Relaxed structures: InGa2P2As

In InGa2P2As, one As atom in 4 (next to 4 Ga) was replaced by Si or S. All runs used one cell of 24 atoms, in which the atoms and the lattice relaxed.

InGa2P2As (Pmm2), relaxed in r2SCAN (VASP):
{"group": "Pmm2", "cell": {"a": 3.998, "b": 4.006, "c": 17.086}, "sites": [["As", "1c", 0.5, 0, 0.5813], ["As", "1c", 0.5, 0, 0.9006], ["Ga", "1a", 0, 0, 0.3443], ["Ga", "1a", 0, 0, 0.6642], ["Ga", "1d", 0.5, 0.5, 0.4987], ["Ga", "1d", 0.5, 0.5, 0.8186], ["In", "1a", 0, 0, 0.9972], ["In", "1d", 0.5, 0.5, 0.1773], ["P", "1b", 0, 0.5, 0.0871], ["P", "1b", 0, 0.5, 0.4215], ["P", "1b", 0, 0.5, 0.7412], ["P", "1c", 0.5, 0, 0.2679]]}

InGa2P2As (Pmm2), relaxed in PBEsol (VASP):
{"group": "Pmm2", "cell": {"a": 3.989, "b": 3.998, "c": 17.024}, "sites": [["As", "1c", 0.5, 0, 0.5811], ["As", "1c", 0.5, 0, 0.9009], ["Ga", "1a", 0, 0, 0.3441], ["Ga", "1a", 0, 0, 0.6642], ["Ga", "1d", 0.5, 0.5, 0.4983], ["Ga", "1d", 0.5, 0.5, 0.8187], ["In", "1a", 0, 0, 0.9977], ["In", "1d", 0.5, 0.5, 0.1774], ["P", "1b", 0, 0.5, 0.0874], ["P", "1b", 0, 0.5, 0.4212], ["P", "1b", 0, 0.5, 0.7413], ["P", "1c", 0.5, 0, 0.2678]]}

Si substituting for As (next to 4 Ga) in InGa2P2As (Pmm2), 1 in 4, relaxed in r2SCAN (VASP):
24
Lattice="-3.998 3.9554 0 3.998 3.9554 0 0 -3.9554 -17.2561" pbc="T T T"
In 0 0 -17.228
In 0 3.955 -17.228
As 0 -1.978 -15.546
As 0 1.978 -15.539
Ga -2 1.978 -14.134
Ga 2 1.978 -14.134
P -1.999 0 -12.794
P 1.999 0 -12.794
Ga 0 -0.044 -11.459
Ga 0 4 -11.459
Si 0 -1.978 -9.998
As 0 1.978 -10.005
Ga -2.045 1.978 -8.613
Ga 2.045 1.978 -8.613
P -1.999 3.955 -7.259
P 1.999 3.955 -7.259
Ga 0 -0.002 -5.943
Ga 0 3.958 -5.943
P 0 1.978 -4.618
P 0 5.933 -4.612
In -1.997 1.978 -3.071
In 1.997 1.978 -3.071
P -1.999 3.955 -1.504
P 1.999 3.955 -1.504

Si substituting for As (next to 4 Ga) in InGa2P2As (Pmm2), 1 in 4, relaxed in PBEsol (VASP):
24
Lattice="-3.9902 3.9435 0 3.9902 3.9435 0 0 -3.9435 -17.208" pbc="T T T"
In 0 0.001 -17.187
In 0 3.943 -17.187
As 0 -1.972 -15.506
As 0 1.972 -15.497
Ga -1.997 1.972 -14.094
Ga 1.997 1.972 -14.094
P -1.995 0 -12.755
P 1.995 0 -12.755
Ga 0 -0.045 -11.426
Ga 0 3.988 -11.426
Si 0 -1.972 -9.969
As 0 1.972 -9.975
Ga -2.041 1.972 -8.586
Ga 2.041 1.972 -8.586
P -1.995 3.944 -7.237
P 1.995 3.944 -7.237
Ga 0 -0.002 -5.926
Ga 0 3.946 -5.926
P 0 1.972 -4.604
P 0 5.915 -4.598
In -1.994 1.972 -3.065
In 1.994 1.972 -3.065
P -1.995 3.944 -1.503
P 1.995 3.944 -1.503

S substituting for As (next to 4 Ga) in InGa2P2As (Pmm2), 1 in 4, relaxed in r2SCAN (VASP):
24
Lattice="-4.0354 4.0268 0 4.0354 4.0268 0 0 -4.0268 -16.874" pbc="T T T"
In 0 -4.012 -16.822
In 0 -0.014 -16.822
As 0 2.013 -15.182
As 0 -2.013 -15.147
Ga -1.999 2.013 -13.78
Ga 1.999 2.013 -13.78
P -2.018 0 -12.45
P 2.018 0 -12.45
Ga 0 0.006 -11.192
Ga 0 4.021 -11.192
S 0 -2.013 -9.793
As 0 2.013 -9.805
Ga -2.004 2.013 -8.412
Ga 2.004 2.013 -8.412
P -2.018 4.027 -7.161
P 2.018 4.027 -7.161
Ga 0 0.016 -5.844
Ga 0 4.011 -5.844
P 0 2.013 -4.55
P 0 6.04 -4.575
In -2.027 2.013 -3.015
In 2.027 2.013 -3.015
P -2.018 4.027 -1.478
P 2.018 4.027 -1.478

S substituting for As (next to 4 Ga) in InGa2P2As (Pmm2), 1 in 4, relaxed in PBEsol (VASP):
24
Lattice="-4.0238 4.0135 0 4.0238 4.0135 0 0 -4.0135 -16.7841" pbc="T T T"
In 0 -3.999 -16.736
In 0 -0.015 -16.736
As 0 -2.007 -15.065
As 0 2.007 -15.105
Ga -1.991 2.007 -13.703
Ga 1.991 2.007 -13.703
P -2.012 0 -12.384
P 2.012 0 -12.384
Ga 0 0 -11.133
Ga 0 4.013 -11.133
As 0 2.007 -9.752
S 0 -2.007 -9.74
Ga -2.004 2.007 -8.367
Ga 2.004 2.007 -8.367
P -2.012 4.014 -7.12
P 2.012 4.014 -7.12
Ga 0 0.018 -5.813
Ga 0 3.996 -5.813
P 0 6.02 -4.552
P 0 2.007 -4.524
In -2.021 2.007 -3
In 2.021 2.007 -3
P -2.012 4.014 -1.472
P 2.012 4.014 -1.472
